Relaxed structures: AuCu3OS

Films of AuCu3OS with (11-20) faces were cut to different thicknesses. Each has the bulk's composition, and bare surfaces. Indices refer to the conventional cell of the ordered crystal (R3m). On the cubic axes of the simpler crystal in which Cu and Au aren't told apart, (11-20) is of the type {110}. The in-plane lattice was held at the bulk's, and all atoms relaxed.

The (11-20) surface of AuCu3OS (R3m), 6.6 Å film, relaxed in PBE (VASP):
12
Lattice="6.8098 -0.0003 0 -0.2438 4.7219 0 0 0 19.3455" pbc="T T F"
S 3.105 0.078 7.534
Cu 0.981 0.973 7.92
Au 4.737 3.518 8.182
Cu 1.342 3.421 8.288
O 6.551 2.363 8.411
Cu 3.104 1.452 9.235
Cu 6.509 1.452 10.111
O 3.146 2.364 10.934
Cu 4.747 3.421 11.057
Au 1.332 3.518 11.163
Cu 4.386 0.973 11.425
S 6.51 0.078 11.812

The (11-20) surface of AuCu3OS (R3m), 9.8 Å film, relaxed in PBE (VASP):
18
Lattice="6.8098 -0.0003 0 -0.2438 4.7219 0 0 0 22.6262" pbc="T T F"
S 3.076 0.099 7.64
Cu 1.465 1.557 8.077
O 6.556 2.477 8.373
Au 4.743 3.703 8.531
Cu 1.059 3.876 8.541
Cu 3.434 0.99 9.609
Cu 6.383 1.143 9.713
O 3.265 1.869 11.313
Cu 4.771 3.01 11.313
Au 1.549 3.143 11.313
S 6.414 4.422 11.313
Cu 6.383 1.143 12.913
Cu 3.434 0.99 13.018
Au 4.743 3.703 14.095
Cu 1.059 3.876 14.086
O 6.556 2.477 14.253
Cu 1.465 1.557 14.549
S 3.076 0.099 14.987

The (11-20) surface of AuCu3OS (R3m), 13.1 Å film, relaxed in PBE (VASP):
24
Lattice="6.8098 -0.0003 0 -0.2438 4.7219 0 0 0 25.9069" pbc="T T F"
S 3.257 0.148 7.579
Cu 1.242 1.146 7.978
O -0.114 2.471 8.382
Cu 1.471 3.559 8.395
Au 4.839 3.599 8.359
Cu 3.374 1.355 9.382
Cu 6.451 1.419 9.94
O 3.191 2.202 11.092
Cu 4.696 3.323 11.25
Au 1.471 3.433 11.283
S 6.349 4.67 11.517
Cu 3.169 1.006 12.535
Cu 6.574 1.006 13.372
S 2.944 4.67 14.39
Au 4.876 3.433 14.624
Cu 1.291 3.323 14.657
O 6.596 2.202 14.815
Cu 3.046 1.419 15.967
Cu -0.031 1.355 16.525
O 3.291 2.471 17.525
Au 1.434 3.599 17.548
Cu 4.876 3.559 17.511
Cu 4.647 1.146 17.929
S 6.662 0.148 18.328
